Relaxed structures: RbNaCuP

One point defect at a time was put into RbNaCuP: Rb-on-Na antisite; Cu vacancy. The perfect cell has 32 atoms. Its lattice was held, and the atoms relaxed.

A neutral Rb-on-Na antisite in RbNaCuP (P21/m), 32-atom cell, relaxed in r2SCAN:
32
Lattice="4.977 -5.2646 6.3637 -4.977 -5.2646 -6.3637 7.8778 0 -5.7662" pbc="T T T"
Na 2.958 -3.954 -9.363
P 0.594 -3.94 -7.626
Rb 4.659 -6.581 -7.195
Cu 1.524 -2.643 -6.069
Cu 1.438 -7.893 -6.05
Cu 1.438 -5.268 -6.05
Cu 7.859 -10.516 -5.77
Cu 7.859 -2.646 -5.77
Cu 7.925 -7.859 -5.671
Cu 7.925 -5.303 -5.671
Rb -1.81 -4.196 -4.977
Rb 4.712 -9.148 -4.625
Rb 4.712 -4.013 -4.625
P 2.279 -6.581 -4.459
P 8.825 -6.581 -4.064
P 8.603 -1.316 -4.148
Na 1.557 -9.231 -3.348
Na 1.557 -3.931 -3.348
Na 7.935 -3.943 -3
Na 0.031 -6.581 -2.621
Na 6.436 -6.581 -2.356
Na 6.276 -1.316 -2.397
P -0.77 -9.112 -1.548
P -0.77 -4.049 -1.548
P 5.57 -3.957 -1.262
Rb 3.077 -1.316 -1.248
Rb 3.222 -6.581 -1.113
Rb 9.713 -6.581 -0.679
Cu 6.501 -5.254 0.295
Rb 3.167 -3.7 1.387
P 7.461 -6.581 1.816
Rb 4.358 -6.581 2.952

A neutral Rb-on-Na antisite in RbNaCuP (P21/m), 32-atom cell, relaxed in PBEsol:
32
Lattice="4.9302 -5.249 6.2447 -4.9302 -5.249 -6.2447 7.8235 0 -5.6739" pbc="T T T"
Na 2.963 -3.941 -9.153
P 0.558 -3.928 -7.494
Rb 4.643 -6.561 -7.07
Cu 1.52 -2.634 -5.966
Cu 1.436 -7.87 -5.945
Cu 1.436 -5.253 -5.945
Cu 7.805 -10.485 -5.681
Cu 7.805 -2.637 -5.681
Cu 7.861 -7.838 -5.584
Cu 7.861 -5.284 -5.584
Rb -1.803 -4.161 -4.887
Rb 4.663 -9.129 -4.555
Rb 4.663 -3.994 -4.555
P 2.315 -6.561 -4.382
P 8.6 -1.312 -4.092
P 8.802 -6.561 -4.013
Na 1.554 -9.202 -3.243
Na 1.554 -3.921 -3.243
Na 7.893 -3.932 -2.908
Na 0.014 -6.561 -2.623
Na 6.369 -6.561 -2.385
Na 6.228 -1.312 -2.419
P -0.819 -9.09 -1.525
P -0.819 -4.033 -1.525
P 5.488 -3.946 -1.249
Rb 3.092 -1.312 -1.212
Rb 3.212 -6.561 -1.093
Rb 9.638 -6.561 -0.69
Cu 6.45 -5.239 0.279
Rb 3.127 -3.712 1.358
P 7.429 -6.561 1.782
Rb 4.358 -6.561 2.905

A neutral Cu vacancy in RbNaCuP (P21/m), 32-atom cell, spin-polarized, relaxed in r2SCAN:
{"group": "P-1", "cell": {"a": 9.643, "b": 9.643, "c": 9.763, "alpha": 88.47, "beta": 88.47, "gamma": 66.18}, "sites": [["Cu", "1b", 0, 0, 0.5], ["Cu", "1c", 0, 0.5, 0], ["Cu", "1h", 0.5, 0.5, 0.5], ["Cu", "2i", 0.2484, 0.7528, 0.5], ["Cu", "2i", 0.2517, 0.2779, 0.0002], ["Na", "2i", 0.0175, 0.2584, 0.3276], ["Na", "2i", 0.2721, 0.5336, 0.8404], ["Na", "2i", 0.2856, 0.0032, 0.1414], ["Na", "2i", 0.4881, 0.2494, 0.6782], ["P", "2i", 0.0278, 0.262, 0.0308], ["P", "2i", 0.2344, 0.9843, 0.4512], ["P", "2i", 0.2644, 0.5197, 0.5417], ["P", "2i", 0.4836, 0.2576, 0.9798], ["Rb", "2i", 0.0714, 0.3147, 0.6655], ["Rb", "2i", 0.1694, 0.9417, 0.8289], ["Rb", "2i", 0.2959, 0.5823, 0.177], ["Rb", "2i", 0.4447, 0.1949, 0.3374]]}

A neutral Cu vacancy in RbNaCuP (P21/m), 32-atom cell, spin-polarized, relaxed in PBEsol:
{"group": "P-1", "cell": {"a": 9.532, "b": 9.532, "c": 9.664, "alpha": 88.05, "beta": 88.05, "gamma": 66.83}, "sites": [["Cu", "1b", 0, 0, 0.5], ["Cu", "1c", 0, 0.5, 0], ["Cu", "1h", 0.5, 0.5, 0.5], ["Cu", "2i", 0.2482, 0.7533, 0.5002], ["Cu", "2i", 0.2538, 0.2809, 0.0004], ["Na", "2i", 0.0206, 0.2616, 0.3231], ["Na", "2i", 0.2804, 0.5399, 0.8411], ["Na", "2i", 0.2904, 0.0026, 0.1373], ["Na", "2i", 0.4849, 0.249, 0.6828], ["P", "2i", 0.0292, 0.2597, 0.0254], ["P", "2i", 0.2358, 0.9864, 0.4524], ["P", "2i", 0.2627, 0.5188, 0.5401], ["P", "2i", 0.4872, 0.263, 0.9868], ["Rb", "2i", 0.0725, 0.3138, 0.6636], ["Rb", "2i", 0.1658, 0.9435, 0.8287], ["Rb", "2i", 0.2915, 0.5842, 0.1786], ["Rb", "2i", 0.446, 0.1962, 0.3398]]}
